Relaxed structures: AgCu3OS

In AgCu3OS, every Ag atom was replaced by Na or Au. Each began in the structure of AgCu3OS, and the atoms and the lattice relaxed within its symmetry.

AgCu3OS (R3m), relaxed in PBE (VASP):
{"group": "R3m", "cell": {"a": 5.94, "c": 10.146}, "sites": [["Ag", "3a", 0, 0, 0.2623], ["Cu", "9b", 0.0227, 0.5114, 0.2452], ["O", "3a", 0, 0, 0.4828], ["S", "3a", 0, 0, 0.0193]]}

AgCu3OS (R3m), relaxed in PBE+U+D3(BJ) (GPAW):
{"group": "R3m", "cell": {"a": 5.839, "c": 10.042}, "sites": [["Ag", "3a", 0, 0, 0.264], ["Cu", "9b", 0.0193, 0.5097, 0.2439], ["O", "3a", 0, 0, 0.4776], ["S", "3a", 0, 0, 0.0267]]}

AgCu3OS (R3m), relaxed in PBE+U+D3 (SIESTA):
{"group": "R3m", "cell": {"a": 6.026, "c": 9.731}, "sites": [["Ag", "3a", 0, 0, 0.2643], ["Cu", "9b", 0.0216, 0.5108, 0.244], ["O", "3a", 0, 0, 0.4831], ["S", "3a", 0, 0, 0.0206]]}

NaCu3OS (R3m), relaxed in PBE+U+D3(BJ) (GPAW):
{"group": "R3m", "cell": {"a": 6.102, "c": 10.075}, "sites": [["Cu", "9b", 0.0202, 0.5101, 0.241], ["Na", "3a", 0, 0, 0.2764], ["O", "3a", 0, 0, 0.4905], ["S", "3a", 0, 0, 0.01]]}

NaCu3OS (R3m), relaxed in PBE+U+D3 (SIESTA):
{"group": "R3m", "cell": {"a": 6.131, "c": 10.06}, "sites": [["Cu", "9b", 0.0218, 0.5109, 0.2416], ["Na", "3a", 0, 0, 0.2747], ["O", "3a", 0, 0, 0.4894], ["S", "3a", 0, 0, 0.0111]]}

AuCu3OS (R3m), relaxed in PBE+U+D3(BJ) (GPAW) (doubtful: it relaxed to a cell whose proportions differ from the given one's by over 8%):
{"group": "R3m", "cell": {"a": 6.737, "c": 7.897}, "sites": [["Au", "3a", 0, 0, 0.2627], ["Cu", "9b", 0.0202, 0.5101, 0.2453], ["O", "3a", 0, 0, 0.527], ["S", "3a", 0, 0, 0.9744]]}

AuCu3OS (R3m), relaxed in PBE+U+D3 (SIESTA) (doubtful: it relaxed to a cell whose proportions differ from the given one's by over 8%):
{"group": "R3m", "cell": {"a": 6.739, "c": 7.9}, "sites": [["Au", "3a", 0, 0, 0.2583], ["Cu", "9b", 0.0235, 0.5117, 0.2493], ["O", "3a", 0, 0, 0.5233], ["S", "3a", 0, 0, 0.9706]]}

AuCu3OS (R3m), held on the lattice of AgCu3OS, relaxed in PBE (VASP):
{"group": "R3m", "cell": {"a": 5.94, "c": 10.146}, "sites": [["Au", "3a", 0, 0, 0.2581], ["Cu", "9b", 0.0249, 0.5124, 0.247], ["O", "3a", 0, 0, 0.477], ["S", "3a", 0, 0, 0.0239]]}

AuCu3OS (R3m), held on the lattice of AgCu3OS, relaxed in PBE+U+D3(BJ) (GPAW):
{"group": "R3m", "cell": {"a": 5.839, "c": 10.041}, "sites": [["Au", "3a", 0, 0, 0.2608], ["Cu", "9b", 0.0216, 0.5108, 0.2456], ["O", "3a", 0, 0, 0.473], ["S", "3a", 0, 0, 0.0294]]}

AuCu3OS (R3m), held on the lattice of AgCu3OS, relaxed in PBE+U+D3 (SIESTA):
{"group": "R3m", "cell": {"a": 6.029, "c": 9.723}, "sites": [["Au", "3a", 0, 0, 0.2619], ["Cu", "9b", 0.0232, 0.5116, 0.2455], ["O", "3a", 0, 0, 0.4784], ["S", "3a", 0, 0, 0.0233]]}
